Relaxed structures: Al3As2Sb

One point defect at a time was put into Al3As2Sb: As vacancy (site 1 of 4); As vacancy (site 4 of 4); H interstitial. The perfect cell has 48 atoms. Its lattice was held, and the atoms relaxed.

A neutral As vacancy (site 1 of 4) in Al3As2Sb (Pm), 48-atom cell, spin-polarized, relaxed in r2SCAN:
47
Lattice="7.1615 8.2685 -0.002 7.1615 -8.2685 -0.002 -7.1587 0 -10.1077" pbc="T T T"
Al 3.093 -1.977 -10.059
Al 3.093 1.977 -10.059
Al 0.032 -4.185 -10.003
Al 0.946 0 -10.009
Al 7.193 0 -9.981
Al 0.032 4.185 -10.003
As -3.589 -2.065 -7.662
As -3.589 2.065 -7.662
As 3.519 -2.075 -7.604
As 0.153 0 -7.579
As 3.519 2.075 -7.604
As 0.046 -4.128 -7.521
As 7.192 0 -7.509
As 0.046 4.128 -7.521
Al -2.31 0 -7.037
Al 4.776 -4.126 -6.917
Al 4.739 0 -6.906
Al 4.776 4.126 -6.917
Al 1.218 -6.193 -6.758
Al 1.218 6.193 -6.758
Al 1.211 -2.061 -6.652
Al 1.211 2.061 -6.652
Sb -2.304 0 -4.361
Sb 4.75 -4.113 -4.268
Sb 4.728 0 -4.269
Sb 4.75 4.113 -4.268
As 1.199 -2.07 -4.162
As 8.376 -2.118 -4.24
As 1.199 2.07 -4.162
As 8.376 2.118 -4.24
Al 9.48 0 -3.857
Al 6.076 -2.043 -3.361
Al 6.076 2.043 -3.361
Al 6.054 -6.171 -3.345
Al 2.306 -4.101 -3.275
Al 2.268 0 -3.285
Al 2.306 4.101 -3.275
Al 6.054 6.171 -3.345
As 9.49 -4.214 -0.81
As 2.32 0 -0.81
As 9.49 4.214 -0.81
Sb 5.72 -6.244 -0.726
Sb 6.174 -1.906 -0.73
Sb 6.174 1.906 -0.73
Sb 5.72 6.244 -0.726
Al 3.558 -2.015 -0.027
Al 3.558 2.015 -0.027

A neutral As vacancy (site 1 of 4) in Al3As2Sb (Pm), 48-atom cell, spin-polarized, relaxed in PBEsol:
47
Lattice="7.1455 8.2596 -0.0079 7.1455 -8.2596 -0.0079 -7.1343 0 -10.0846" pbc="T T T"
Al 3.067 -1.958 -10.063
Al 3.067 1.958 -10.063
Al 0.035 -4.184 -9.988
Al 0.976 0 -10.008
Al 7.177 0 -9.967
Al 0.035 4.184 -9.988
As -3.575 -2.065 -7.645
As 3.515 -2.071 -7.608
As 0.163 0 -7.585
As -3.575 2.065 -7.645
As 3.515 2.071 -7.608
As 0.059 -4.125 -7.507
As 7.183 0 -7.496
As 0.059 4.125 -7.507
Al -2.297 0 -7.038
Al 4.776 -4.118 -6.917
Al 4.733 0 -6.906
Al 4.776 4.118 -6.917
Al 1.226 -6.191 -6.737
Al 1.226 6.191 -6.737
Al 1.215 -2.056 -6.644
Al 1.215 2.056 -6.644
Sb -2.284 0 -4.363
Sb 4.743 -4.107 -4.269
Sb 4.719 0 -4.27
Sb 4.743 4.107 -4.269
As 1.202 -2.067 -4.158
As 8.362 -2.116 -4.228
As 1.202 2.067 -4.158
As 8.362 2.116 -4.228
Al 9.474 0 -3.806
Al 6.063 -2.04 -3.351
Al 6.063 2.04 -3.351
Al 6.045 -6.164 -3.34
Al 2.304 -4.096 -3.271
Al 2.267 0 -3.282
Al 2.304 4.096 -3.271
Al 6.045 6.164 -3.34
As 9.47 -4.211 -0.815
As 2.31 0 -0.81
As 9.47 4.211 -0.815
Sb 5.686 -6.238 -0.724
Sb 6.169 -1.884 -0.72
Sb 6.169 1.884 -0.72
Sb 5.686 6.238 -0.724
Al 3.553 -2.01 -0.031
Al 3.553 2.01 -0.031

A neutral As vacancy (site 4 of 4) in Al3As2Sb (Pm), 48-atom cell, spin-polarized, relaxed in r2SCAN:
47
Lattice="7.1615 8.2685 -0.002 7.1615 -8.2685 -0.002 -7.1587 0 -10.1077" pbc="T T T"
Al 0.175 -4.15 -9.997
Al -6.987 0.016 -9.995
Al 0.191 -0.02 -10.02
Al 0.191 4.154 -10.02
Al -3.428 2.067 -9.419
As 3.519 -2.046 -7.668
As 3.535 2.067 -7.673
As 3.519 6.181 -7.668
As 0.058 0 -7.553
As 0.058 4.135 -7.553
As 0.009 -4.087 -7.509
As 7.17 -0.048 -7.511
Al 4.702 -4.231 -7.225
Al -2.459 0.097 -7.223
Al 4.708 -0.003 -6.905
Al 4.708 4.138 -6.905
Al 1.227 -2.021 -6.665
Al 1.214 2.067 -6.715
Al 1.227 6.155 -6.665
Al 7.838 2.067 -6.496
Sb 4.708 -4.183 -4.503
Sb -2.453 0.049 -4.501
Sb 4.728 -0.008 -4.26
Sb 4.728 4.142 -4.26
As 8.397 -2.127 -4.177
As 1.236 -2.007 -4.175
As 1.233 2.067 -4.203
As 8.357 2.067 -4.135
Al 6.05 -6.201 -3.49
Al 6.049 -2.134 -3.483
Al 6.049 6.268 -3.483
Al 2.312 -4.094 -3.37
Al 9.474 -0.04 -3.372
Al 6.015 2.067 -3.335
Al 2.303 0.057 -3.195
Al 2.303 4.077 -3.195
As 9.587 -0.005 -0.9
As 9.587 4.14 -0.9
Sb 6.003 -6.201 -0.833
Sb 6.002 -2.091 -0.822
Sb 6.002 6.225 -0.822
As 9.646 -4.255 -0.676
As 2.484 0.12 -0.674
Sb 6.004 2.067 -0.699
Al 3.469 -2.058 -0.017
Al 10.631 -2.077 -0.019
Al 10.654 2.067 -0.039

A neutral As vacancy (site 4 of 4) in Al3As2Sb (Pm), 48-atom cell, spin-polarized, relaxed in PBEsol (doubtful):
47
Lattice="7.1455 8.2596 -0.0079 7.1455 -8.2596 -0.0079 -7.1343 0 -10.0846" pbc="T T T"
Al 0.19 -4.143 -9.978
Al -6.956 0.013 -9.97
Al 0.208 -0.019 -10.002
Al 0.208 4.149 -10.002
Al -3.409 2.065 -9.377
As 3.539 2.065 -7.665
As 3.51 -2.063 -7.649
As 3.51 6.192 -7.649
As 0.015 -4.072 -7.493
As 7.16 -0.057 -7.501
As 0.058 0.008 -7.536
As 0.058 4.121 -7.536
Al 4.68 -4.275 -7.256
Al -2.465 0.145 -7.248
Al 4.705 -0.008 -6.9
Al 4.705 4.138 -6.9
Al 1.225 2.065 -6.704
Al 1.225 -2.011 -6.644
Al 1.225 6.141 -6.644
Al 7.821 2.065 -6.485
Sb 4.696 -4.183 -4.534
Sb -2.45 0.053 -4.526
Sb 4.714 -0.008 -4.258
Sb 4.714 4.138 -4.258
As 8.383 -2.132 -4.166
As 1.237 -1.998 -4.158
As 1.233 2.065 -4.198
As 8.346 2.065 -4.12
Al 6.031 -6.195 -3.49
Al 6.031 -2.139 -3.487
Al 6.031 6.269 -3.487
Al 2.317 -4.086 -3.372
Al 9.462 -0.044 -3.379
Al 6.003 2.065 -3.33
Al 2.297 0.065 -3.178
Al 2.297 4.065 -3.178
As 9.576 -0.008 -0.912
As 9.576 4.137 -0.912
Sb 5.995 -6.195 -0.837
Sb 5.99 -2.087 -0.827
Sb 5.99 6.217 -0.827
As 9.641 -4.27 -0.67
As 2.496 0.14 -0.662
Sb 5.984 2.065 -0.695
Al 3.462 -2.05 -0.015
Al 10.607 -2.08 -0.023
Al 10.635 2.065 -0.05

A neutral H interstitial in Al3As2Sb (Pm), 48-atom cell, relaxed in r2SCAN:
49
Lattice="7.1615 8.2685 -0.002 7.1615 -8.2685 -0.002 -7.1587 0 -10.1077" pbc="T T T"
Al -3.708 1.952 -10.054
Al 3.438 2.042 -10.105
Al -7.022 -0.014 -9.968
Al 0.15 4.098 -9.955
Al 0.057 -4.199 -9.904
Al 0.116 -0.005 -9.933
As 3.544 -2.081 -7.864
As -3.604 2.03 -7.607
As 3.533 2.046 -7.648
As 3.542 6.184 -7.647
As 0.03 -4.142 -7.467
As 0.057 -0.005 -7.48
As 7.198 -0.006 -7.522
As 0.044 4.108 -7.506
Al 4.741 -4.097 -6.987
Al 4.735 -0.064 -6.986
Al -2.38 -0.03 -6.889
Al 4.751 4.108 -6.923
Al 1.294 -2.073 -6.765
Al 1.217 -6.215 -6.708
Al 1.204 6.189 -6.735
Al 1.229 2.062 -6.63
Sb 4.763 -4.154 -4.329
As 1.323 -2.036 -4.27
As 8.371 -2.005 -4.267
Sb -2.385 -0.015 -4.251
Sb 4.741 -0.008 -4.328
Sb 4.794 4.125 -4.294
As 8.43 2.086 -4.23
As 1.363 2.228 -4.161
Al 6.204 -6.194 -3.464
Al 6.095 -2.072 -3.433
Al 2.283 0.077 -3.353
Al 6.129 2.041 -3.436
Al 6.2 6.184 -3.449
Al 2.313 -4.115 -3.337
Al 9.45 0.012 -3.315
Al 2.517 4.554 -3.052
H 10.475 -2.302 -2.262
As 2.366 -0.061 -0.864
As 9.535 4.108 -0.857
Sb 5.934 -6.245 -0.833
Sb 5.98 -2.092 -0.796
As 9.478 0.027 -0.845
Sb 5.95 2.047 -0.805
Sb 6.027 6.166 -0.823
As 9.437 -4.33 -0.697
Al 10.579 -2.16 -0.429
Al 3.458 -2.104 -0.003

A neutral H interstitial in Al3As2Sb (Pm), 48-atom cell, relaxed in PBEsol:
49
Lattice="7.1455 8.2596 -0.0079 7.1455 -8.2596 -0.0079 -7.1343 0 -10.0846" pbc="T T T"
Al 3.437 2.043 -10.09
Al -3.692 1.945 -10.034
Al 0.06 -4.193 -9.879
Al -6.999 -0.007 -9.942
Al 0.116 0.002 -9.902
Al 0.157 4.091 -9.933
As 3.54 -2.078 -7.88
As -3.588 2.03 -7.588
As 3.529 2.043 -7.635
As 3.539 6.179 -7.637
As 0.063 -0.003 -7.45
As 7.185 -0.002 -7.51
As 0.047 4.098 -7.487
As 0.039 -4.135 -7.441
Al 4.731 -4.087 -6.985
Al 4.726 -0.068 -6.984
Al -2.371 -0.031 -6.868
Al 4.745 4.104 -6.917
Al 1.305 -2.07 -6.756
Al 1.222 -6.209 -6.693
Al 1.202 6.182 -6.735
Al 1.234 2.062 -6.61
Sb 4.751 -4.155 -4.331
As 1.333 -2.03 -4.267
As 8.352 -2.01 -4.277
Sb 4.727 -0.013 -4.329
Sb 4.785 4.114 -4.29
Sb -2.374 -0.021 -4.232
As 8.431 2.07 -4.225
As 1.384 2.254 -4.144
Al 6.2 -6.189 -3.471
Al 6.079 -2.074 -3.432
Al 6.126 2.029 -3.442
Al 6.193 6.168 -3.446
Al 2.308 -4.112 -3.333
Al 9.438 -0.013 -3.302
Al 2.276 0.086 -3.349
Al 2.503 4.536 -3.061
H 10.461 -2.265 -2.295
As 2.36 -0.063 -0.869
As 9.514 4.103 -0.865
Sb 5.918 -6.235 -0.844
Sb 5.968 -2.086 -0.798
As 9.452 0.025 -0.839
Sb 5.934 2.048 -0.814
Sb 6.015 6.161 -0.824
As 9.416 -4.323 -0.709
Al 10.555 -2.155 -0.439
Al 3.449 -2.103 -0.007
